Relaxed structures: RbScS2

In RbScS2, every Sc atom was replaced by Y or La. Each began in the structure of RbScS2, and the atoms and the lattice relaxed within its symmetry.

RbScS2 (P-3m1), relaxed in r2SCAN (VASP):
{"group": "P-3m1", "cell": {"a": 3.833, "c": 7.741}, "sites": [["Rb", "1a", 0, 0, 0], ["S", "2d", "1/3", "2/3", 0.3176], ["Sc", "1b", 0, 0, 0.5]]}

RbScS2 (P-3m1), relaxed in PBEsol (Quantum ESPRESSO):
{"group": "P-3m1", "cell": {"a": 3.785, "c": 7.641}, "sites": [["Rb", "1a", 0, 0, 0], ["S", "2d", "1/3", "2/3", 0.3166], ["Sc", "1b", 0, 0, 0.5]]}

RbYS2 (P-3m1), relaxed in r2SCAN (VASP):
{"group": "P-3m1", "cell": {"a": 4.036, "c": 7.853}, "sites": [["Rb", "1a", 0, 0, 0], ["S", "2d", "1/3", "2/3", 0.309], ["Y", "1b", 0, 0, 0.5]]}

RbYS2 (P-3m1), relaxed in PBEsol (Quantum ESPRESSO):
{"group": "P-3m1", "cell": {"a": 3.989, "c": 7.753}, "sites": [["Rb", "1a", 0, 0, 0], ["S", "2d", "1/3", "2/3", 0.3077], ["Y", "1b", 0, 0, 0.5]]}

RbLaS2 (P-3m1), relaxed in r2SCAN (VASP):
{"group": "P-3m1", "cell": {"a": 4.27, "c": 7.91}, "sites": [["La", "1b", 0, 0, 0.5], ["Rb", "1a", 0, 0, 0], ["S", "2d", "1/3", "2/3", 0.3024]]}

RbLaS2 (P-3m1), relaxed in PBEsol (Quantum ESPRESSO):
{"group": "P-3m1", "cell": {"a": 4.223, "c": 7.8}, "sites": [["La", "1b", 0, 0, 0.5], ["Rb", "1a", 0, 0, 0], ["S", "2d", "1/3", "2/3", 0.3019]]}

RbYS2 (P-3m1), held on the lattice of RbScS2, relaxed in r2SCAN (VASP):
{"group": "P-3m1", "cell": {"a": 3.833, "c": 7.741}, "sites": [["Rb", "1a", 0, 0, 0], ["S", "2d", "1/3", "2/3", 0.3008], ["Y", "1b", 0, 0, 0.5]]}

RbYS2 (P-3m1), held on the lattice of RbScS2, relaxed in PBEsol (Quantum ESPRESSO):
{"group": "P-3m1", "cell": {"a": 3.785, "c": 7.641}, "sites": [["Rb", "1a", 0, 0, 0], ["S", "2d", "1/3", "2/3", 0.299], ["Y", "1b", 0, 0, 0.5]]}
